Orthorhombic Ba3Pd3Ga2SiGe6 from first principles

Ba3Pd3Ga2SiGe6 was built from BaPdSiGe2 (I4mm) by replacing 66.7% of the Si by Ga in an ordered pattern.

r2SCAN: meta-GGA DFT (VASP), gave the structure
PBEsol: plane-wave DFT (GPAW), relaxed for itself
PET-OMAD-S: machine-learned potential, relaxed for itself

Computing times, on virtual CPUs of a shared Intel Xeon server
Method | k-points | One run
r2SCAN (VASP) | 6×6×6 | not given
r2SCAN (GPAW) | 6×6×6 | 28 min on 8 CPUs
PBEsol (GPAW) | 6×6×6 | 6.2 min on 8 CPUs
PET-OMAD-S | n/a | under 1 s on 1 CPU
One run is the wall time to compute the 15-atom cell from scratch, at fixed geometry with those k-points, plus any analysis of its bands, orbitals and charges, which differs between methods.

The density of states is a broadened average over interpolated bands, and can be 20% or more from the value at the Fermi level itself.

Formation energy (eV/atom): r2SCAN gives −0.588, PBEsol gives −0.620, PET-OMAD-S gives −0.607
Volume per atom (Å³): r2SCAN gives 21.62, PBEsol gives 21.08, PET-OMAD-S gives 21.03
Bulk modulus (GPa): PET-OMAD-S gives 71
Density of states within 0.4 eV of E_F (states/eV per atom): r2SCAN gives 0.35, PBEsol gives 0.35

It has no band gap in r2SCAN.

At 0 K, PET-OMAD-S finds no imaginary vibration in a supercell of 60 atoms. Its r2SCAN energy of mixing from BaPdSiGe2 and BaPdGaGe2 in the I4mm structure is −4 meV/atom.

The crystal is orthorhombic (Fmm2). Its primitive cell in extended XYZ format, in Å:
15
Lattice="2.2735 2.2735 -5.2052 -2.2735 -2.2735 -5.2052 -9.124 4.577 0" pbc="T T T"
Ga -9.113 4.566 -6.311
Ga -4.578 4.578 -6.311
Si -4.557 0.01 -6.305
Ge -2.384 0.01 -7.781
Ge -6.846 4.572 -7.804
Ge -4.457 2.283 -2.576
Ge -6.846 4.572 -2.599
Ge -4.557 2.183 -7.781
Ge -2.284 0.11 -2.576
Pd -0.025 0.025 -3.699
Pd -4.542 4.542 -3.699
Pd -4.557 0.01 -3.772
Ba -0.018 0.018 -10.384
Ba -6.823 2.276 -5.178
Ba -2.283 2.283 -5.269